Relaxed structures: TiPtAu

In TiPtAu, every Pt atom was replaced by Cu, Pd or Ag. Each began in the structure of TiPtAu, and the atoms and the lattice relaxed within its symmetry.

TiCuAu (I4mm), spin-polarized, relaxed in r2SCAN (GPAW):
{"group": "I4mm", "cell": {"a": 3.296, "c": 8.376}, "sites": [["Au", "2a", 0, 0, 0.3198], ["Cu", "2a", 0, 0, 0.6554], ["Ti", "2a", 0, 0, 0.9947]]}

TiAgAu (I4mm), held on the lattice of TiPtAu, spin-polarized, relaxed in PBEsol (our DFT code):
{"group": "I4mm", "cell": {"a": 3.338, "c": 8.513}, "sites": [["Ag", "2a", 0, 0, 0.6564], ["Au", "2a", 0, 0, 0.3259], ["Ti", "2a", 0, 0, 0.9876]]}

TiAgAu (I4mm), held on the lattice of TiPtAu, spin-polarized, relaxed in r2SCAN (GPAW):
{"group": "I4mm", "cell": {"a": 3.361, "c": 8.637}, "sites": [["Ag", "2a", 0, 0, 0.6559], ["Au", "2a", 0, 0, 0.3261], ["Ti", "2a", 0, 0, 0.9879]]}
